Relaxed structures: Mn3N2

In Mn3N2, one Mn atom in 24 (5-fold site) was replaced by Ag or Bi. All runs used one cell of 40 atoms, in which the atoms and the lattice relaxed.

Mn3N2 (I4/mmm), spin-polarized, relaxed in PBEsol:
{"group": "I4/mmm", "cell": {"a": 2.815, "c": 11.573}, "sites": [["Mn", "2a", 0, 0, 0], ["Mn", "4e", 0, 0, 0.3425], ["N", "4e", 0, 0, 0.1634]]}

Ag substituting for Mn (5-fold site) in Mn3N2 (I4/mmm), 1 in 24, spin-polarized, relaxed in PBEsol:
{"group": "I4mm", "cell": {"a": 5.695, "c": 23.105}, "sites": [["Ag", "2a", 0, 0, 0.2088], ["Mn", "2a", 0, 0, 0.3323], ["Mn", "2a", 0, 0, 0.5004], ["Mn", "2a", 0, 0, 0.6699], ["Mn", "2a", 0, 0, 0.8335], ["Mn", "2a", 0, 0, 0.9997], ["Mn", "4b", 0, 0.5, 0.1675], ["Mn", "4b", 0, 0.5, 0.3257], ["Mn", "4b", 0, 0.5, 0.4981], ["Mn", "8c", 0.2149, 0.2149, 0.7495], ["Mn", "8c", 0.2464, 0.2464, 0.081], ["Mn", "8c", 0.25, 0.25, 0.9179], ["N", "2a", 0, 0, 0.0793], ["N", "2a", 0, 0, 0.4193], ["N", "2a", 0, 0, 0.5817], ["N", "2a", 0, 0, 0.9186], ["N", "4b", 0, 0.5, 0.0794], ["N", "4b", 0, 0.5, 0.4162], ["N", "8c", 0.2386, 0.2386, 0.6675], ["N", "8c", 0.2497, 0.2497, 0.8297]]}

Ag substituting for Mn (5-fold site) in Mn3N2 (I4/mmm), 1 in 24, spin-polarized, relaxed in r2SCAN (doubtful):
{"group": "I4mm", "cell": {"a": 5.968, "c": 24.123}, "sites": [["Ag", "2a", 0, 0, 0.1983], ["Mn", "2a", 0, 0, 0.3311], ["Mn", "2a", 0, 0, 0.4991], ["Mn", "2a", 0, 0, 0.6642], ["Mn", "2a", 0, 0, 0.8333], ["Mn", "2a", 0, 0, 0.9988], ["Mn", "4b", 0, 0.5, 0.1651], ["Mn", "4b", 0, 0.5, 0.333], ["Mn", "4b", 0, 0.5, 0.4994], ["Mn", "8c", 0.2341, 0.2341, 0.7494], ["Mn", "8c", 0.2472, 0.2472, 0.0833], ["Mn", "8c", 0.2497, 0.2497, 0.4161], ["N", "2a", 0, 0, 0.0775], ["N", "2a", 0, 0, 0.4189], ["N", "2a", 0, 0, 0.579], ["N", "2a", 0, 0, 0.9187], ["N", "4b", 0, 0.5, 0.0796], ["N", "4b", 0, 0.5, 0.4192], ["N", "8c", 0.2325, 0.2325, 0.6687], ["N", "8c", 0.2474, 0.2474, 0.8296]]}

Bi substituting for Mn (5-fold site) in Mn3N2 (I4/mmm), 1 in 24, spin-polarized, relaxed in PBEsol:
{"group": "I4mm", "cell": {"a": 5.734, "c": 23.354}, "sites": [["Bi", "2a", 0, 0, 0.2264], ["Mn", "2a", 0, 0, 0.3431], ["Mn", "2a", 0, 0, 0.4996], ["Mn", "2a", 0, 0, 0.6572], ["Mn", "2a", 0, 0, 0.8361], ["Mn", "2a", 0, 0, 0.9995], ["Mn", "4b", 0, 0.5, 0.163], ["Mn", "4b", 0, 0.5, 0.3316], ["Mn", "4b", 0, 0.5, 0.4984], ["Mn", "8c", 0.1874, 0.1874, 0.7481], ["Mn", "8c", 0.2434, 0.2434, 0.0855], ["Mn", "8c", 0.2481, 0.2481, 0.9128], ["N", "2a", 0, 0, 0.0789], ["N", "2a", 0, 0, 0.4217], ["N", "2a", 0, 0, 0.5776], ["N", "2a", 0, 0, 0.9184], ["N", "4b", 0, 0.5, 0.0788], ["N", "4b", 0, 0.5, 0.4174], ["N", "8c", 0.2377, 0.2377, 0.6691], ["N", "8c", 0.2455, 0.2455, 0.3253]]}
